Crystal record: Ba2CaB2SeS5 (Cm)

Ba2CaB2SeS5 was modelled from Ba2CaB2S6 (C2/m) by replacing 16.7% of the S by Se in an ordered pattern.

HSE06: hybrid DFT, gave the structure
r2SCAN: meta-GGA DFT, relaxed for itself
SevenNet-l3i5+D3(BJ): machine-learned potential, relaxed for itself

Computing times, on virtual CPUs of a shared Intel Xeon server
Method | k-points | One run
HSE06 | 3×3×2 | 4.3 min on 1 CPU
r2SCAN | 5×5×4 | 4.1 min on 2 CPUs
SevenNet-l3i5+D3(BJ) | n/a | 1.9 s on 1 CPU
One run is the wall time to compute the 11-atom cell from scratch, at fixed geometry with those k-points, plus any analysis of its bands, orbitals and charges, which differs between methods. Semilocal runs correct the energies, forces and stresses of HSE06 for a coarse k-mesh, and a single run's time leaves them out.

The formation energy's elemental references include the S8 molecule. The HSE06 k-mesh is coarse, which can put its gap about 0.05 eV off.

The crystal is monoclinic (Cm). Its primitive cell in POSCAR format:
Ba2CaB2SeS5
1.0
5.8253 -3.2863 0.0533
5.8253 3.2863 0.0533
-3.8997 0 7.0827
B Se S Ca Ba
2 1 5 1 2
Direct
0.4618 0.4618 0.2529
0.5458 0.5458 0.7521
0.2733 0.2733 0.1536
0.721 0.721 0.8456
0.7874 0.3098 0.2992
0.2177 0.6928 0.7027
0.6928 0.2177 0.7027
0.3098 0.7874 0.2992
0.9912 0.9912 0.9941
0.2052 0.2052 0.6998
0.7937 0.7937 0.2982

Ca has 5 S at 2.79 to 2.81 and 1 Se at 2.91 Å.

Band gap (eV): HSE06 gives 3.02, r2SCAN gives 2.45
Formation energy (eV/atom): HSE06 gives −1.492, r2SCAN gives −1.595, SevenNet-l3i5+D3(BJ) gives −1.491
Volume per atom (Å³): HSE06 gives 24.78, r2SCAN gives 24.70, SevenNet-l3i5+D3(BJ) gives 24.05
Bulk modulus (GPa): SevenNet-l3i5+D3(BJ) gives 42
Harmonic-mean electron mass (m_e): r2SCAN gives 0.907
Harmonic-mean hole mass (m_e): r2SCAN gives 0.84

In HSE06 the gap is nearly direct.

At 0 K, HSE06 finds no imaginary vibration at the zone centre.